ReSeTe (F-43m)

The starting structure is a calculated one, made by putting other elements into a structure from the Materials Project or the Crystallography Open Database and relaxing it with the learned potential PET-OMat.

How was it computed?
We optimised the atoms and lattice with plane-wave r2SCAN in our DFT code, keeping the symmetry. We then ran the hybrid HSE06 (our DFT code) on the result. For comparison we relaxed it with PBEsol (our DFT code) and the machine-learned potential MACE-MPA-0.

Computing times, on virtual CPUs of a shared Intel Xeon server
Method | k-points | One run
r2SCAN (our DFT code) | 4×4×4 | 80 s on 1 CPU
r2SCAN (VASP) | 4×4×4 | not given
PBEsol (our DFT code) | 4×4×4 | 56 s on 1 CPU
r2SCAN+rVV10 (our DFT code) | 4×4×4 | 54 s on 1 CPU
HSE06 (our DFT code) | 2×2×2 | 1.8 min on 1 CPU
HSE03+SOC (our DFT code) | 2×2×2 | 3.2 min on 4 CPUs
HSE06 (VASP) | 2×2×2 | not given
MACE-MPA-0 | n/a | under 1 s on 1 CPU
One run is the wall time to compute the 12-atom cell from scratch, at fixed geometry with those k-points, plus any analysis of its bands, orbitals and charges, which differs between methods.

Spin-orbit coupling is left out of the properties listed below, though the crystal holds Re and Te.

What does the calculation predict?
Property | r2SCAN | HSE06 | PBEsol | MACE-MPA-0
Band gap (eV) | 0.29 | 0.62 | 0.13 | n/a
Formation energy (eV/atom) | −0.307 | n/a | −0.279 | −0.297
Volume per atom (Å³) | 22.69 | n/a | 21.90 | 22.93
Bulk modulus (GPa) | n/a | n/a | n/a | 80

What is known of its stability?
At 0 K, MACE-MPA-0 finds no imaginary vibration at the zone centre.

Where are the atoms?
The crystal is cubic (F-43m). Its primitive cell in extended XYZ format, in Å:
12
Lattice="0 5.1446 5.1446 5.1446 0 5.1446 5.1446 5.1446 0" pbc="T T T"
Se 3.769 1.376 3.769
Se 3.769 3.769 1.376
Se 1.376 1.376 1.376
Se 1.376 3.769 3.769
Te 3.811 6.479 3.811
Te 3.811 3.811 6.479
Te 6.479 6.479 6.479
Te 6.479 3.811 3.811
Re 6.16 9.274 6.16
Re 6.16 6.16 9.274
Re 9.274 9.274 9.274
Re 9.274 6.16 6.16